Relaxed structures: Hf3Co8Cu

One point defect at a time was put into Hf3Co8Cu: Co vacancy (site 2 of 4); Co vacancy (site 4 of 4); Co-on-Hf antisite (next to 12 Co, 3 Cu and 1 Hf). The perfect cell has 36 atoms. Its lattice was held, and the atoms relaxed.

Hf3Co8Cu (R3m), spin-polarized, relaxed in PBEsol:
{"group": "R3m", "cell": {"a": 4.737, "c": 23.227}, "sites": [["Co", "3a", 0, 0, 0.1813], ["Co", "3a", 0, 0, 0.6818], ["Co", "9b", 0.0017, 0.5008, 0.932], ["Co", "9b", 0.0025, 0.5012, 0.431], ["Cu", "3a", 0, 0, 0.3652], ["Hf", "3a", 0, 0, 0.4849], ["Hf", "3a", 0, 0, 0.8703], ["Hf", "3a", 0, 0, 0.9999]]}

Hf3Co8Cu (R3m), spin-polarized, relaxed in r2SCAN (doubtful):
{"group": "R3m", "cell": {"a": 4.816, "c": 23.523}, "sites": [["Co", "3a", 0, 0, 0.1817], ["Co", "3a", 0, 0, 0.682], ["Co", "9b", 0.1667, 0.3334, 0.2658], ["Co", "9b", 0.1682, 0.3363, 0.7643], ["Cu", "3a", 0, 0, 0.3648], ["Hf", "3a", 0, 0, 0.4848], ["Hf", "3a", 0, 0, 0.8701], ["Hf", "3a", 0, 0, 0.9991]]}

A neutral Co vacancy (site 2 of 4) in Hf3Co8Cu (R3m), 36-atom cell, spin-polarized, relaxed in PBEsol:
35
Lattice="-7.1062 -4.1027 0 -7.1062 4.1027 0 2.3687 -1.3676 -7.7424" pbc="T T T"
Hf -7.102 -1.363 -7.741
Hf -2.37 -1.374 -7.741
Co -9.505 -0.045 -7.393
Co -4.714 0.049 -7.393
Co 0.006 -0.004 -7.395
Cu -4.738 -2.735 -7.005
Cu -7.107 1.368 -7.005
Cu -2.369 1.367 -6.995
Co -2.378 -2.758 -5.481
Co -7.098 -2.747 -5.471
Co -8.308 -0.684 -5.47
Co -5.907 -0.665 -5.481
Co -3.561 -0.669 -5.47
Co -1.17 -0.685 -5.471
Co -10.676 -0.696 -5.421
Co 1.192 -0.688 -5.436
Co -4.735 1.388 -5.421
Hf -4.736 -2.711 -4.22
Hf -7.126 1.354 -4.22
Hf -2.348 1.356 -4.21
Co -7.101 -1.362 -3.533
Co -2.371 -1.375 -3.533
Hf -9.486 -0.005 -3.003
Hf -4.738 0.012 -3.003
Hf 0.013 -0.007 -3.011
Co -5.928 -2.057 -1.581
Co -3.553 -2.058 -1.572
Co -8.288 -2.044 -1.584
Co -11.845 -0.031 -1.635
Co -7.1 0.003 -1.572
Co -2.374 -0.005 -1.584
Co -8.289 2.059 -1.581
Co -5.896 2.068 -1.635
Co -3.571 2.062 -1.621
Hf -0.008 0.005 -0.007

A neutral Co vacancy (site 2 of 4) in Hf3Co8Cu (R3m), 36-atom cell, spin-polarized, relaxed in r2SCAN (doubtful):
35
Lattice="-7.2234 -4.1704 0 -7.2234 4.1704 0 2.4078 -1.3901 -7.8409" pbc="T T T"
Co -9.654 -0.007 -7.491
Co -4.821 0.024 -7.491
Co 0.036 -0.021 -7.486
Cu -4.813 -2.779 -7.096
Cu -7.224 1.387 -7.096
Cu -2.404 1.388 -7.102
Co -7.207 -2.784 -5.542
Co -2.422 -2.784 -5.538
Co -10.868 -0.708 -5.502
Co -8.439 -0.704 -5.542
Co -6.023 -0.681 -5.538
Co -3.609 -0.68 -5.542
Co -1.193 -0.708 -5.542
Co 1.235 -0.713 -5.494
Co -4.82 1.425 -5.502
Hf -4.814 -2.768 -4.268
Hf -7.233 1.382 -4.268
Hf -2.403 1.387 -4.284
Co -7.228 -1.39 -3.566
Co -2.41 -1.386 -3.566
Hf -9.639 -0.002 -3.046
Hf -4.817 0.008 -3.046
Hf 0.003 -0.002 -3.047
Co -3.631 2.097 -1.657
Co -8.445 -2.073 -1.589
Co -6.021 -2.1 -1.593
Co -3.616 -2.108 -1.591
Co -12.035 -0.022 -1.644
Co -7.206 0.014 -1.591
Co -2.427 0.009 -1.589
Co -8.416 2.094 -1.593
Co -5.998 2.093 -1.644
Hf -9.626 -0.004 -0.01
Hf -4.81 -0.002 -0.01
Hf 0.005 -0.003 -0.023

A neutral Co vacancy (site 4 of 4) in Hf3Co8Cu (R3m), 36-atom cell, spin-polarized, relaxed in PBEsol:
35
Lattice="-7.1062 -4.1027 0 -7.1062 4.1027 0 2.3687 -1.3676 -7.7424" pbc="T T T"
Hf -2.418 -1.339 -7.682
Co -9.478 0.023 -7.391
Co -4.733 -0.003 -7.37
Co -0.021 -0.009 -7.391
Cu -4.766 -2.763 -7.02
Cu -9.465 -2.697 -7.02
Cu -7.142 1.388 -7.005
Co -7.087 -2.751 -5.493
Co -2.37 -2.722 -5.455
Co -10.636 -0.692 -5.493
Co -8.264 -0.652 -5.472
Co -5.835 -0.695 -5.464
Co -1.197 -0.689 -5.455
Co 1.17 -0.723 -5.472
Co -4.684 1.298 -5.464
Hf -4.705 -2.728 -4.251
Hf -2.359 1.336 -4.251
Hf -7.089 1.358 -4.208
Co -2.409 -1.344 -3.563
Co -7.095 -1.37 -3.537
Co -4.73 2.727 -3.537
Hf -7.091 -4.093 -3.021
Hf -9.476 -0.018 -3.021
Hf -4.748 0.006 -2.964
Co -8.295 -2.054 -1.594
Co -10.673 -2.042 -1.567
Co -5.936 -2.044 -1.567
Co -3.557 -2.035 -1.579
Co -11.844 0.005 -1.594
Co -7.123 -0.007 -1.567
Co -2.385 -0.004 -1.579
Co -8.306 2.06 -1.587
Co -5.924 2.07 -1.567
Hf -9.472 0.007 -0.006
Hf -7.11 4.097 -0.006

A neutral Co vacancy (site 4 of 4) in Hf3Co8Cu (R3m), 36-atom cell, spin-polarized, relaxed in r2SCAN (doubtful):
35
Lattice="-7.2234 -4.1704 0 -7.2234 4.1704 0 2.4078 -1.3901 -7.8409" pbc="T T T"
Hf -2.443 -1.37 -7.774
Co -9.622 0.021 -7.474
Co -0.014 -0.019 -7.474
Co -4.746 -0.04 -7.424
Cu -4.842 -2.829 -7.123
Cu -9.602 -2.733 -7.123
Cu -7.254 1.408 -7.103
Co -7.206 -2.766 -5.561
Co -10.838 -0.718 -5.561
Co -8.399 -0.704 -5.554
Co 1.226 -0.715 -5.554
Co -2.422 -2.759 -5.51
Co -5.952 -0.71 -5.539
Co -1.23 -0.693 -5.51
Co -4.769 1.339 -5.539
Hf -4.772 -2.706 -4.327
Hf -2.45 1.315 -4.327
Hf -7.224 1.39 -4.278
Co -12.042 -1.375 -3.574
Co -7.238 -1.395 -3.574
Co -2.446 -1.368 -3.619
Hf -7.211 -4.143 -3.07
Hf -9.649 -0.024 -3.07
Hf -4.853 0.021 -2.978
Co -8.437 -2.089 -1.601
Co -6.027 -2.079 -1.584
Co -3.608 -2.074 -1.607
Co -12.041 0.01 -1.601
Co -7.236 0.012 -1.572
Co -2.416 -0.009 -1.607
Co -8.429 2.086 -1.587
Co -6.037 2.09 -1.572
Co -3.62 2.089 -1.584
Hf -9.605 0.011 -0.026
Hf -7.219 4.143 -0.026

A neutral Co-on-Hf antisite (next to 12 Co, 3 Cu and 1 Hf) in Hf3Co8Cu (R3m), 36-atom cell, spin-polarized, relaxed in PBEsol:
36
Lattice="-7.1062 -4.1027 0 -7.1062 4.1027 0 2.3687 -1.3676 -7.7424" pbc="T T T"
Hf -7.107 -1.372 -7.738
Hf -2.366 -1.365 -7.738
Co 2.367 -1.366 -7.736
Co -9.523 -0.028 -7.406
Co 0.047 -0.027 -7.401
Co -4.737 0.056 -7.406
Cu -4.734 -2.812 -7.025
Cu -7.038 1.403 -7.025
Cu -2.439 1.408 -7.028
Co -7.098 -2.753 -5.462
Co -2.383 -2.751 -5.474
Co -10.675 -0.701 -5.546
Co -8.303 -0.677 -5.472
Co -5.916 -0.664 -5.474
Co -3.565 -0.677 -5.472
Co -1.165 -0.682 -5.462
Co 1.201 -0.693 -5.542
Co -4.73 1.39 -5.546
Hf -4.763 -2.757 -4.219
Hf -7.1 1.401 -4.219
Hf -2.349 1.356 -4.219
Co -7.105 -1.357 -3.531
Co -2.377 -1.374 -3.531
Co -4.731 2.732 -3.549
Hf -9.472 0.001 -3.016
Hf -4.737 -0.003 -3.016
Hf -0.004 0.002 -2.839
Co -8.278 -2.047 -1.558
Co -5.935 -2.048 -1.561
Co -3.545 -2.047 -1.566
Co -11.848 -0.015 -1.568
Co -7.106 -0.009 -1.566
Co -2.366 -0.013 -1.558
Co -8.3 2.061 -1.561
Co -5.911 2.063 -1.568
Co -3.563 2.057 -1.572

A neutral Co-on-Hf antisite (next to 12 Co, 3 Cu and 1 Hf) in Hf3Co8Cu (R3m), 36-atom cell, spin-polarized, relaxed in r2SCAN (doubtful):
36
Lattice="-7.2234 -4.1704 0 -7.2234 4.1704 0 2.4078 -1.3901 -7.8409" pbc="T T T"
Co -9.685 -0.033 -7.485
Co 0.052 -0.03 -7.469
Co -4.814 0.063 -7.485
Cu -4.809 -2.831 -7.108
Cu -7.176 1.41 -7.108
Cu -2.457 1.418 -7.114
Co -10.864 -0.731 -5.629
Co 1.238 -0.715 -5.621
Co -4.799 1.434 -5.629
Co -7.203 -2.776 -5.522
Co -2.447 -2.776 -5.539
Co -8.422 -0.7 -5.543
Co -6.043 -0.664 -5.539
Co -3.605 -0.697 -5.543
Co -1.198 -0.715 -5.522
Hf -4.865 -2.838 -4.28
Hf -2.378 1.373 -4.28
Hf -7.198 1.462 -4.28
Co -7.225 -1.375 -3.565
Co -2.422 -1.396 -3.565
Co -4.8 2.771 -3.58
Hf -9.623 0.004 -3.086
Hf -4.815 -0.009 -3.086
Hf -0.009 0.005 -2.846
Co -8.422 -2.086 -1.563
Co -6.028 -2.085 -1.571
Co -3.611 -2.083 -1.58
Co -12.045 -0.009 -1.575
Co -7.225 -0.002 -1.58
Co -2.404 -0.004 -1.563
Co -8.432 2.092 -1.571
Co -6.015 2.095 -1.575
Co -3.617 2.088 -1.589
Co 0.001 -0.001 -0.075
Hf -9.632 -0.006 -0.02
Hf -4.811 0.003 -0.02
